Relaxed structures: Si3C2Ge

One point defect at a time was put into Si3C2Ge: C vacancy (site 2 of 3); Si vacancy (next to 3 C and 1 Ge); Ge-on-Si antisite (next to 3 C and 1 Ge). The perfect cell has 24 atoms. Its lattice was held, and the atoms relaxed.

Si3C2Ge (C222), relaxed in PBEsol (GPAW):
{"group": "C222", "cell": {"a": 4.723, "b": 14.165, "c": 4.78}, "sites": [["C", "2b", 0, 0.5, 0], ["C", "2d", 0, 0, 0.5], ["C", "4g", 0, 0.1559, 0], ["Ge", "4h", 0, 0.3306, 0.5], ["Si", "4k", 0.25, 0.25, 0.1686], ["Si", "8l", 0.2231, 0.073, 0.7629]]}

A neutral C vacancy (site 2 of 3) in Si3C2Ge (C222), 24-atom cell, relaxed in PBEsol (GPAW):
23
Lattice="4.7234 -0.0002 4.7803 -4.7234 0.0002 4.7803 2.362 -7.0824 0" pbc="T T T"
Si 1.535 -6.167 0.931
Si 1.13 -1.06 1.2
Ge 0.112 -4.785 2.156
C -0.045 -0.064 2.382
Ge 2.469 -2.202 2.639
Si -1.181 -5.987 3.6
Si -1.181 -1.095 3.6
Si 3.126 -6.199 3.829
Si 3.959 -0.883 3.829
Si 1.098 -3.533 3.889
C -2.204 -4.772 4.743
C -0.158 -2.31 4.743
C 2.193 -4.812 4.815
C 4.892 -2.27 4.815
C -2.362 0 4.79
Si 3.543 -3.541 5.528
Si 0.827 -0.915 5.711
Si -1.181 -3.541 5.796
Si 1.232 -6.022 5.98
Ge 2.25 -2.297 6.936
C 2.407 -7.018 7.162
Ge -0.107 -4.88 7.419
Si 1.264 -3.549 8.67

A neutral Ge-on-Si antisite (next to 3 C and 1 Ge) in Si3C2Ge (C222), 24-atom cell, relaxed in PBEsol (GPAW):
24
Lattice="4.7234 -0.0002 4.7803 -4.7234 0.0002 4.7803 2.362 -7.0824 0" pbc="T T T"
Si 1.302 -6.041 1.137
Si 1.055 -1.038 1.139
Ge 0.019 -4.675 2.41
Ge 2.336 -2.441 2.361
C -0.007 -0.002 2.388
Si -1.293 -6.048 3.637
Si 3.398 -6.035 3.647
Si -1.06 -1.037 3.646
Ge 3.661 -1.047 3.625
Si 1.183 -3.525 3.99
C 4.682 -7.037 4.812
C -2.355 -4.891 4.771
C 2.355 -4.859 4.78
C 4.756 -2.264 4.83
C -0.002 -2.199 4.784
C -2.365 -0.005 4.778
Si -1.171 -3.556 5.574
Si 3.543 -3.556 5.614
Si 1.305 -6.035 5.9
Si 1.057 -1.023 5.907
C 2.405 -7.032 7.118
Ge -0.002 -4.689 7.172
Ge 2.349 -2.395 7.172
Si 1.191 -3.56 8.753
